Crystal record: Ta4V6SnSi (P-3m1)

This crystal was modelled from Ta4V6GeSi (P-3m1; itself made from Ta2V3Ge by substitution) by replacing Ge by Sn.

VASP relaxed the cell in r2SCAN, with PBE PAW potentials (Si, V_sv, Sn_d, Ta_pv), a 500 eV cutoff, Gaussian smearing of 0.1 eV. A copy was also relaxed with PBEsol (VASP) and the machine-learned potential PET-OMat-S.

Computing times, on virtual CPUs of a shared Intel Xeon server
Method | k-points | One run
r2SCAN (VASP) | 8×8×4 | 3.4 min on 4 CPUs
PBEsol (VASP) | 8×8×4 | 2.7 min on 2 CPUs
MS2 (VASP) | 8×8×4 | 7.4 min on 2 CPUs
PET-OMat-S | n/a | under 1 s on 1 CPU
One run is the wall time to compute the 12-atom cell from scratch, at fixed geometry with those k-points, plus any analysis of its bands, orbitals and charges, which differs between methods.

The density of states is a broadened average over interpolated bands, and can be 20% or more from the value at the Fermi level itself.

The crystal is trigonal (P-3m1). Its primitive cell in POSCAR format:
Ta4V6SnSi
1.0
-2.4938 4.3194 0
-2.4938 -4.3194 0
0 0 8.5371
Si V Sn Ta
1 6 1 4
Direct
0 0 0
0.1737 0.3473 0.7595
0.6527 0.8263 0.7595
0.1737 0.8263 0.7595
0.8263 0.6527 0.2405
0.3473 0.1737 0.2405
0.8263 0.1737 0.2405
0 0 0.5
0.6667 0.3333 0.9389
0.3333 0.6667 0.0611
0.3333 0.6667 0.433
0.6667 0.3333 0.567

At 0 K, PET-OMat-S finds no imaginary vibration in a supercell of 48 atoms.

Formation energy (eV/atom): r2SCAN gives −0.217, PBEsol gives −0.220, PET-OMat-S gives −0.194
Volume per atom (Å³): r2SCAN gives 15.33, PBEsol gives 14.99, PET-OMat-S gives 15.50
Bulk modulus (GPa): PET-OMat-S gives 181
Density of states within 0.4 eV of E_F (states/eV per atom): r2SCAN gives 1.03, PBEsol gives 1.02

It has no band gap in r2SCAN, and the states at the Fermi level are mainly V d and Ta d.